Relaxed structures: BeBr2

Superlattices of BeBr2 and BeCl2 were built with (001) interfaces. Each has n planes of Br and then n of Cl, and n was varied. Each stands free: its atoms and lattice relaxed, so the two kinds of layer share one in-plane lattice. The two pure crystals are given unstrained, in the same structure.

BeBrCl (Pbam), 1 + 1 superlattice, relaxed in PBE+D3(BJ) (VASP):
{"group": "Pbam", "cell": {"a": 5.397, "b": 10.224, "c": 5.337}, "sites": [["Be", "4e", 0, 0, 0.2574], ["Br", "4g", 0.222, 0.8817, 0], ["Cl", "4h", 0.2049, 0.1076, 0.5]]}

BeBrCl (Pban), 2 + 2 superlattice, relaxed in PBE+D3(BJ) (VASP):
{"group": "Pban", "origin": 2, "cell": {"a": 5.402, "b": 10.211, "c": 10.685}, "sites": [["Be", "2a", 0.25, 0.25, 0], ["Be", "2d", 0.25, 0.25, 0.5], ["Be", "4k", 0.25, 0.25, 0.2579], ["Br", "8m", 0.0278, 0.1323, 0.8708], ["Cl", "8m", 0.0459, 0.1417, 0.3791]]}
